Computed properties of HfV3N4 (P4/mmm)

HfV3N4 was modelled from HfTi3N4 (P4/mmm; itself made from TiN by substitution) by replacing Ti by V.

GPAW relaxed the cell in PBEsol, with GPAW's PBE PAW data sets, plane waves to 850 eV, Gaussian smearing of 0.1 eV. A copy was also relaxed with the machine-learned potential SevenNet-l3i5.

Computing times, on virtual CPUs of a shared server
Method | k-points | One run
PBEsol (GPAW) | 11×11×4 | 2 min on 8 CPUs
rSCAN (VASP) | 11×11×4 | not given
SevenNet-l3i5 | n/a | under 1 s on 1 CPU
One run is the wall time to compute the 8-atom cell from scratch, at fixed geometry with those k-points, plus any analysis of its bands, orbitals and charges, which differs between methods.

A machine-learned potential finds that this structure, once disturbed, distorts and gains at least 19 meV per atom. The density of states is a broadened average over interpolated bands, and can be 20% or more from the value at the Fermi level itself.

The crystal is tetragonal (P4/mmm). Its primitive cell in JSON:
{"lattice_angstrom": [[2.9958, 0.0, 0.0], [0.0, 2.9958, 0.0], [0.0, 0.0, 8.4303]], "species": ["N", "N", "N", "N", "V", "V", "V", "Hf"], "fractional": [[0.0, 0.0, 0.0], [0.5, 0.5, 0.2593], [0.0, 0.0, 0.5], [0.5, 0.5, 0.7407], [0.0, 0.0, 0.7315], [0.0, 0.0, 0.2685], [0.5, 0.5, 0.5], [0.5, 0.5, 0.0]]}

At 0 K, SevenNet-l3i5 finds it unstable, with imaginary vibration at the zone centre (down to 202i cm⁻¹).

Property | PBEsol | SevenNet-l3i5
Formation energy (eV/atom) | −1.243 | −1.158
Volume per atom (Å³) | 9.46 | 9.56
Bulk modulus (GPa) | n/a | 377
Density of states at E_F (states/eV per atom) | 0.81 | n/a

It has no band gap in PBEsol, and the states at the Fermi level are mainly V d. The tight-binding model GFN1-xTB disagrees on the bulk modulus, giving 206 GPa.